Orthorhombic La4SbSe2S from first principles

The starting structure is a calculated one from the Alexandria database (agm004820781).

Method
r2SCAN: meta-GGA DFT, gave the structure
HSE06: hybrid DFT, at the r2SCAN geometry
PBEsol: plane-wave DFT, relaxed for itself
PET-OMat-S: machine-learned potential, relaxed for itself

Computing times, on virtual CPUs of a shared Intel Xeon server
Method | k-points | One run
r2SCAN | 5×5×5 | 4 min on 8 CPUs
PBEsol | 5×5×5 | 1.7 min on 4 CPUs
HSE06 | 5×5×5 | 4.5 min on 16 CPUs
HISS | 5×5×5 | 3.7 min on 16 CPUs
PET-OMat-S | n/a | under 1 s on 1 CPU
One run is the wall time to compute the 16-atom cell from scratch, at fixed geometry with those k-points, plus any analysis of its bands, orbitals and charges, which differs between methods.

The formation energy's elemental references include the S8 molecule. HSE06 tends to make a metal's bands too wide and its moments too large, so a GGA is often nearer to measurement. The density of states is a broadened average over interpolated bands, and can be 20% or more from the value at the Fermi level itself.

Structure
data_La4SbSe2S
_symmetry_space_group_name_H-M 'Imma'
_symmetry_Int_Tables_number 74
_cell_length_a 8.714
_cell_length_b 8.762
_cell_length_c 12.359
_cell_angle_alpha 90
_cell_angle_beta 90
_cell_angle_gamma 90
loop_
_atom_site_label
_atom_site_fract_x
_atom_site_fract_y
_atom_site_fract_z
S1 0.25 0.25 0.75
Se1 0 0 0.5
Se2 0.25 0.25 0.25
Sb1 0 0 0
La1 0 0.0104 0.7456
La2 0.2406 0.25 0.5053

Properties
Property | Method and value
Formation energy (eV/atom) | r2SCAN gives −2.104, PBEsol gives −1.864, PET-OMat-S gives −1.829
Volume per atom (Å³) | r2SCAN gives 29.49, PBEsol gives 28.20, PET-OMat-S gives 29.41
Bulk modulus (GPa) | PBEsol gives 73, PET-OMat-S gives 64
Density of states within 0.4 eV of E_F (states/eV per atom) | r2SCAN gives 0.51, HSE06 gives 0.40, PBEsol gives 0.51
Shear modulus (GPa) | PBEsol gives 37, PET-OMat-S gives 30
Debye temperature from elasticity (K) | PBEsol gives 264, PET-OMat-S gives 239

It has no band gap in r2SCAN, and the states at the Fermi level are mainly La d. It has none in HSE06 or HISS either.

Stability
At 0 K, PBEsol finds no imaginary vibration at the zone centre.